Relaxed structures: CdGeAs2

In CdGeAs2, a fraction x of the Ge atoms was replaced by Sn. Every composition used one cell of 16 atoms with 4 of these sites, and the atoms and the lattice relaxed.

CdGeAs2 (P-4m2), relaxed in r2SCAN (VASP):
{"group": "P-4m2", "cell": {"a": 4.07, "c": 6.144}, "sites": [["As", "2g", 0, 0.5, 0.2676], ["Cd", "1a", 0, 0, 0], ["Ge", "1c", 0.5, 0.5, 0.5]]}

Cd4SnGe3As8 (I-4m2), relaxed in PBEsol (VASP):
{"group": "I-4m2", "cell": {"a": 8.248, "c": 12.194}, "sites": [["As", "8i", 0, 0.2381, 0.3727], ["As", "8i", 0, 0.2499, 0.867], ["Cd", "8g", 0.2477, 0.2477, 0], ["Ge", "2d", 0, 0.5, 0.75], ["Ge", "4e", 0, 0, 0.2503], ["Sn", "2c", 0, 0.5, 0.25]]}

Cd2SnGeAs4 (P-42m), relaxed in r2SCAN (VASP):
{"group": "P-42m", "cell": {"a": 5.905, "c": 6.168}, "sites": [["As", "4n", 0.262, 0.262, 0.7414], ["Cd", "2e", 0, 0.5, 0], ["Ge", "1b", 0.5, 0.5, 0.5], ["Sn", "1c", 0, 0, 0.5]]}

Cd2SnGeAs4 (P-42m), relaxed in PBEsol (VASP):
{"group": "P-42m", "cell": {"a": 5.902, "c": 6.111}, "sites": [["As", "4n", 0.2617, 0.2617, 0.7443], ["Cd", "2e", 0, 0.5, 0], ["Ge", "1b", 0.5, 0.5, 0.5], ["Sn", "1c", 0, 0, 0.5]]}

Cd4Sn3GeAs8 (I-4m2), relaxed in PBEsol (VASP):
{"group": "I-4m2", "cell": {"a": 8.446, "c": 12.258}, "sites": [["As", "8i", 0, 0.2504, 0.3778], ["As", "8i", 0, 0.261, 0.8717], ["Cd", "8g", 0.2479, 0.2479, 0], ["Ge", "2d", 0, 0.5, 0.75], ["Sn", "2c", 0, 0.5, 0.25], ["Sn", "4e", 0, 0, 0.2505]]}
